Zr2RhGe (P21/m)

This crystal was modelled from Zr2CoGe (P21/m) by replacing Co by Rh.

How was it computed?
We optimised the atoms and lattice with plane-wave r2SCAN in our DFT code, keeping the symmetry. For comparison we relaxed it with the hybrid HSE06 (our DFT code), PBEsol (our DFT code) and the machine-learned potential SevenNet-0.

Computing times, on virtual CPUs of a shared AMD EPYC server
Method | k-points | One run
r2SCAN (our DFT code) | 7×9×5 | 70 s on 1 CPU
PBEsol (our DFT code) | 7×9×5 | 45 s on 1 CPU
MS0 (VASP) | 7×9×5 | not given
r2SCAN+rVV10 (our DFT code) | 7×9×5 | 62 s on 1 CPU
HSEsol (our DFT code) | 6×7×4 | 97 s on 4 CPUs
HSE06 (our DFT code) | 6×7×4 | 1.7 min on 4 CPUs
SevenNet-0 | n/a | under 1 s on 1 CPU
One run is the wall time to compute the 8-atom cell from scratch, at fixed geometry with those k-points, plus any analysis of its bands, orbitals and charges, which differs between methods.

HSE06 tends to make a metal's bands too wide and its moments too large, so a GGA is often nearer to measurement. The density of states is a broadened average over interpolated bands, and can be 20% or more from the value at the Fermi level itself.

Where are the atoms?
data_Zr2RhGe
_symmetry_space_group_name_H-M 'P21/m'
_symmetry_Int_Tables_number 11
_cell_length_a 5.491
_cell_length_b 3.984
_cell_length_c 7.386
_cell_angle_alpha 90
_cell_angle_beta 110.58
_cell_angle_gamma 90
loop_
_atom_site_label
_atom_site_fract_x
_atom_site_fract_y
_atom_site_fract_z
Rh1 0.3411 0.25 0.7045
Ge1 0.3227 0.25 0.2041
Zr1 0.2079 0.75 0.4368
Zr2 0.7801 0.25 0.0865

What does the calculation predict?
Property | Method and value
Formation energy (eV/atom) | r2SCAN gives −0.856, HSE06 gives −0.936, PBEsol gives −0.818, SevenNet-0 gives −0.819
Volume per atom (Å³) | r2SCAN gives 18.91, HSE06 gives 18.67, PBEsol gives 18.38, SevenNet-0 gives 19.03
Bulk modulus (GPa) | PBEsol gives 149, SevenNet-0 gives 136
Density of states at E_F (states/eV per atom) | r2SCAN gives 0.80, HSE06 gives 0.58, PBEsol gives 0.78
Shear modulus (GPa) | PBEsol gives 53, SevenNet-0 gives 27
Debye temperature from elasticity (K) | PBEsol gives 325, SevenNet-0 gives 233

It has no band gap in r2SCAN. It has none in HSEsol or HSE06 either.

What is known of its stability?
At 0 K, r2SCAN finds no imaginary vibration at the zone centre, though SevenNet-0 finds it unstable, with imaginary vibration in a supercell of 32 atoms (down to 25i cm⁻¹).